NiAs2S6 (P-31m)

NiAs2S6 was modelled from NiAs2O6 (P-31m) by replacing O by S.

How was it computed?
Structure relaxed by PBE in the program VASP.

Computing times, on virtual CPUs of a shared server
Method | k-points | One run
PBE (VASP) | 7×7×6 | 3.2 min on 1 CPU
One run is the wall time to compute the 9-atom cell from scratch, at fixed geometry with those k-points, plus any analysis of its bands, orbitals and charges, which differs between methods.

A machine-learned potential finds that this structure, once disturbed, distorts and gains at least 233 meV per atom. The density of states is a broadened average over interpolated bands, and can be 20% or more from the value at the Fermi level itself. The properties listed below are for a state with no moment on Ni. The formation energy's elemental references include the S8 molecule.

Where are the atoms?
The crystal is trigonal (P-31m). Its primitive cell in JSON:
{"lattice_angstrom": [[-3.0864, -5.3458, 0.0], [6.1728, 0.0, 0.0], [0.0, 0.0, 5.0517]], "species": ["S", "S", "S", "S", "S", "S", "Ni", "As", "As"], "fractional": [[0.3341, 0.3341, 0.7848], [0.6659, 0.0, 0.7848], [0.0, 0.6659, 0.7848], [0.3341, 0.0, 0.2152], [0.0, 0.3341, 0.2152], [0.6659, 0.6659, 0.2152], [0.0, 0.0, 0.0], [0.3333, 0.6667, 0.5], [0.6667, 0.3333, 0.5]]}

What does the calculation predict?
Property | PBE
Formation energy (eV/atom) | 0.223
Volume per atom (Å³) | 18.52
Density of states at E_F (states/eV per atom) | 0.91

It has no band gap in PBE, and the states at the Fermi level are mainly S p and Ni d.

What is known of its stability?
In PBE it is unstable against its elements.